Relaxed structures: Li2Ca2SbAs

A uniaxial stress strained Li2Ca2SbAs along [100]. Positive strain is tensile. Indices refer to the conventional cell of the ordered crystal (Pmm2). On the hexagonal axes of the simpler crystal in which Sb and As aren't told apart, [100] is of the type <0001>. The atoms and the rest of the lattice relaxed, so that the only stress is the imposed one.

Li2Ca2SbAs (Pmm2), -2.4% uniaxial strain along [100], relaxed in PBE (VASP):
{"group": "Pmm2", "cell": {"a": 4.091, "b": 4.454, "c": 7.725}, "sites": [["As", "1d", 0.5, 0.5, 0.669], ["Ca", "1a", 0, 0, 0.5128], ["Ca", "1b", 0, 0.5, 0.9837], ["Li", "1c", 0.5, 0, 0.8218], ["Li", "1d", 0.5, 0.5, 0.347], ["Sb", "1c", 0.5, 0, 0.1656]]}

Li2Ca2SbAs (Pmm2), -1.2% uniaxial strain along [100], relaxed in PBE (VASP):
{"group": "Pmm2", "cell": {"a": 4.142, "b": 4.447, "c": 7.707}, "sites": [["As", "1d", 0.5, 0.5, 0.6691], ["Ca", "1a", 0, 0, 0.511], ["Ca", "1b", 0, 0.5, 0.9856], ["Li", "1c", 0.5, 0, 0.8216], ["Li", "1d", 0.5, 0.5, 0.3471], ["Sb", "1c", 0.5, 0, 0.1656]]}

Li2Ca2SbAs (Pmm2), +1.2% uniaxial strain along [100], relaxed in PBE (VASP):
{"group": "Pmm2", "cell": {"a": 4.242, "b": 4.437, "c": 7.681}, "sites": [["As", "1d", 0.5, 0.5, 0.6693], ["Ca", "1a", 0, 0, 0.5083], ["Ca", "1b", 0, 0.5, 0.9885], ["Li", "1c", 0.5, 0, 0.821], ["Li", "1d", 0.5, 0.5, 0.3473], ["Sb", "1c", 0.5, 0, 0.1655]]}

Li2Ca2SbAs (Pmm2), +2.4% uniaxial strain along [100], relaxed in PBE (VASP):
{"group": "Pmm2", "cell": {"a": 4.293, "b": 4.433, "c": 7.673}, "sites": [["As", "1d", 0.5, 0.5, 0.6694], ["Ca", "1a", 0, 0, 0.5073], ["Ca", "1b", 0, 0.5, 0.9896], ["Li", "1c", 0.5, 0, 0.8207], ["Li", "1d", 0.5, 0.5, 0.3475], ["Sb", "1c", 0.5, 0, 0.1654]]}

Li2Ca2SbAs (Pmm2), +2.4% uniaxial strain along [100], other dimensions held, relaxed in PBE (VASP):
{"group": "Pmm2", "cell": {"a": 4.293, "b": 4.441, "c": 7.692}, "sites": [["As", "1d", 0.5, 0.5, 0.6693], ["Ca", "1a", 0, 0, 0.5074], ["Ca", "1b", 0, 0.5, 0.9896], ["Li", "1c", 0.5, 0, 0.8208], ["Li", "1d", 0.5, 0.5, 0.3475], ["Sb", "1c", 0.5, 0, 0.1654]]}
